Relaxed structures: MgCu2SiS2TeSe

In MgCu2SiS2TeSe, every Cu atom was replaced by Li, Ag or Au. Each began in the structure of MgCu2SiS2TeSe, and the atoms and the lattice relaxed within its symmetry.

MgCu2SiS2TeSe (Cc), relaxed in PBEsol (GPAW):
{"group": "Cc", "cell": {"a": 10.737, "b": 7.849, "c": 8.135, "beta": 90.66}, "sites": [["Cu", "4a", 0.0255, 0.2484, 0.9886], ["Cu", "4a", 0.2305, 0.0071, 0.2438], ["Mg", "4a", 0.0288, 0.2342, 0.5243], ["S", "4a", 0.146, 0.0186, 0.9922], ["S", "4a", 0.1521, 0.4899, 0.9985], ["Se", "4a", 0.3752, 0.2468, 0.2643], ["Si", "4a", 0.2562, 0.4923, 0.2495], ["Te", "4a", 0.3863, 0.2404, 0.7388]]}

MgAg2SiS2TeSe (Cc), relaxed in PBEsol (GPAW):
{"group": "Cc", "cell": {"a": 10.378, "b": 8.336, "c": 9.042, "beta": 91.4}, "sites": [["Ag", "4a", 0.2306, 0.0401, 0.1871], ["Ag", "4a", 0.4921, 0.3285, 0.5599], ["Mg", "4a", 0.0487, 0.2611, 0.5398], ["S", "4a", 0.1335, 0.0206, 0.4453], ["S", "4a", 0.1401, 0.466, 0.0488], ["Se", "4a", 0.3939, 0.2632, 0.2614], ["Si", "4a", 0.3133, 0.4953, 0.1685], ["Te", "4a", 0.3484, 0.241, 0.7892]]}

MgAu2SiS2TeSe (Cc), relaxed in PBEsol (GPAW):
{"group": "Cc", "cell": {"a": 11.293, "b": 7.939, "c": 8.534, "beta": 92.13}, "sites": [["Au", "4a", 0.2274, 0.0012, 0.6777], ["Au", "4a", 0.4994, 0.3152, 0.533], ["Mg", "4a", 0.0447, 0.2428, 0.5532], ["S", "4a", 0.1363, 0.0064, 0.4276], ["S", "4a", 0.1701, 0.4995, 0.5117], ["Se", "4a", 0.3805, 0.2512, 0.2634], ["Si", "4a", 0.258, 0.4885, 0.2554], ["Te", "4a", 0.3842, 0.2417, 0.778]]}
